Y3ScPt4 (P4/mmm)

This crystal was derived from Y3ScIr4 (P4/mmm) by replacing Ir by Pt.

How was it computed?
The DFT code relaxed the cell in r2SCAN, with the DFT code's soft PAW datasets, plane waves to 500 eV, Gaussian smearing of 0.1 eV. A copy was also relaxed with PBEsol and the machine-learned potential PET-OMat-S.

Computing times, on virtual CPUs of a shared AMD EPYC server
Method | k-points | One run
r2SCAN | 12×12×3 | 73 s on 1 CPU
PBEsol | 12×12×3 | 48 s on 1 CPU
r2SCAN+SOC | 12×12×3 | 94 s on 2 CPUs
HSE06 | 10×10×3 | 39 s on 8 CPUs
PET-OMat-S | n/a | under 1 s on 1 CPU
One run is the wall time to compute the 8-atom cell from scratch, at fixed geometry with those k-points, plus any analysis of its bands, orbitals and charges, which differs between methods.

The resistivity is only the part that phonons cause in a perfect, ordered crystal, by the Boltzmann equation with harmonic phonons and no thermal expansion. In tests, half of 74 compounds measured 1.1 to 2 times r2SCAN's value, or 1.2 to 2.1 times PBEsol's, in part from their defects. A quarter measured more, carbides often several times as much, and a few about a third less than was computed. Spin-orbit coupling is left out, and can matter with Pt: in tests with Ta, W, Re, Ir and Pt, leaving it out put the resistivity 4 to 36% low. The mean over directions is the inverse of the mean conductivity, and is near a polycrystal's value.

Where are the atoms?
The crystal is tetragonal (P4/mmm). Its primitive cell in fractional coordinates:
a, b, c = 3.43, 3.43, 13.771 Å; α, β, γ = 90°, 90°, 90°
Sc 0 0 0.5
Y 0 0 0
Y 0 0 0.2574
Y 0 0 0.7426
Pt 0.5 0.5 0.1295
Pt 0.5 0.5 0.8705
Pt 0.5 0.5 0.3903
Pt 0.5 0.5 0.6097

What is known of its stability?
At 0 K, r2SCAN finds no imaginary vibration in a supercell of 256 atoms.

What does the calculation predict?
Method | Formation energy (eV/atom) | Volume per atom (Å³) | Resistivity from phonons at 300 K (mean over directions), in μΩ cm | Bulk modulus (GPa)
r2SCAN | −1.293 | 20.25 | 13.45 | n/a
PBEsol | −1.166 | 19.73 | 15.00 | 129
PET-OMat-S | −1.203 | 20.56 | n/a | 115

It has no band gap in r2SCAN. It has none in HSE06 either.